Relaxed structures: PuTe2

Films of PuTe2 were cut with (001), (100) or (101) faces. Each has the bulk's composition, and bare surfaces. The in-plane lattice was held at the bulk's, and all atoms relaxed.

PuTe2 (P4/nmm), spin-polarized, relaxed in LDA:
{"group": "P4/nmm", "origin": 2, "cell": {"a": 4.327, "c": 8.612}, "sites": [["Pu", "2c", 0.25, 0.25, 0.726], ["Te", "2a", 0.25, 0.75, 0], ["Te", "2c", 0.25, 0.25, 0.3621]]}

The (001) surface of PuTe2 (P4/nmm), 8.7 Å film, spin-polarized, relaxed in PBEsol:
6
Lattice="4.3637 0 0 0 4.3637 0 0 0 19.296" pbc="T T F"
Te 2.182 0 6.429
Pu 0 2.182 7.308
Te 0 0 9.648
Te 2.182 2.182 9.648
Pu 2.182 0 11.988
Te 0 2.182 12.867

The (100) surface of PuTe2 (P4/nmm), 10.9 Å film, spin-polarized, relaxed in PBEsol:
15
Lattice="4.3637 0 0 0 8.7212 0 0 0 21.7353" pbc="T T F"
Te 0 0.39 6.089
Te 2.182 5.449 6.587
Pu 2.182 2.41 6.839
Pu 0 6.268 8.59
Te 2.182 8.651 8.652
Te 0 3.139 8.864
Pu 2.182 2.264 10.868
Te 2.182 5.512 10.868
Te 0 8.615 10.868
Te 0 3.139 12.871
Pu 0 6.268 13.145
Te 2.182 8.651 13.083
Pu 2.182 2.41 14.897
Te 2.182 5.449 15.149
Te 0 0.39 15.646

The (101) surface of PuTe2 (P4/nmm), 7.8 Å film, spin-polarized, relaxed in PBEsol:
12
Lattice="9.752 0 0 0 4.3637 0 0 0 19.9349" pbc="T T F"
Te 2.874 2.182 6.609
Te 8.7 2.182 6.842
Pu 1.164 0 7.979
Pu 5.521 2.182 8.175
Te 7.749 0 8.917
Te 3.929 0 9.665
Te 0.918 2.182 10.27
Te 6.85 2.182 11.017
Pu 9.077 0 11.76
Pu 3.682 2.182 11.956
Te 5.898 0 13.093
Te 1.972 0 13.325

The (101) surface of PuTe2 (P4/nmm), 7.8 Å film, spin-polarized, relaxed in LDA:
12
Lattice="9.638 0 0 0 4.3272 0 0 0 19.9349" pbc="T T F"
Te 2.85 2.164 6.654
Te 8.629 2.164 6.864
Pu 1.156 0 8.008
Pu 5.468 2.164 8.201
Te 7.662 0 8.914
Te 3.888 0 9.668
Te 0.902 2.164 10.266
Te 6.766 2.164 11.021
Pu 8.96 0 11.734
Pu 3.634 2.164 11.927
Te 5.799 0 13.07
Te 1.94 0 13.281
